Relaxed structures: TaNb2Si6

In TaNb2Si6, every Nb atom was replaced by V, Mo or W. Each began in the structure of TaNb2Si6, and the atoms and the lattice relaxed within its symmetry.

TaW2Si6 (C222), relaxed in r2SCAN:
{"group": "C222", "cell": {"a": 4.676, "b": 8.043, "c": 6.539}, "sites": [["Si", "4g", 0, 0.3379, 0], ["Si", "8l", 0.2418, 0.4187, 0.3343], ["Ta", "2a", 0, 0, 0], ["W", "4k", 0.25, 0.25, 0.6649]]}

TaW2Si6 (C222), relaxed in PBEsol:
{"group": "C222", "cell": {"a": 4.668, "b": 8.033, "c": 6.534}, "sites": [["Si", "4g", 0, 0.3376, 0], ["Si", "8l", 0.2424, 0.4186, 0.3343], ["Ta", "2a", 0, 0, 0], ["W", "4k", 0.25, 0.25, 0.6649]]}

TaV2Si6 (C222), held on the lattice of TaNb2Si6, relaxed in r2SCAN:
{"group": "C222", "cell": {"a": 4.79, "b": 8.295, "c": 6.572}, "sites": [["Si", "4g", 0, 0.3388, 0], ["Si", "8l", 0.2368, 0.4164, 0.3395], ["Ta", "2a", 0, 0, 0], ["V", "4k", 0.25, 0.25, 0.6687]]}

TaV2Si6 (C222), held on the lattice of TaNb2Si6, relaxed in PBEsol:
{"group": "C222", "cell": {"a": 4.768, "b": 8.256, "c": 6.564}, "sites": [["Si", "4g", 0, 0.338, 0], ["Si", "8l", 0.2386, 0.4162, 0.3395], ["Ta", "2a", 0, 0, 0], ["V", "4k", 0.25, 0.25, 0.6685]]}
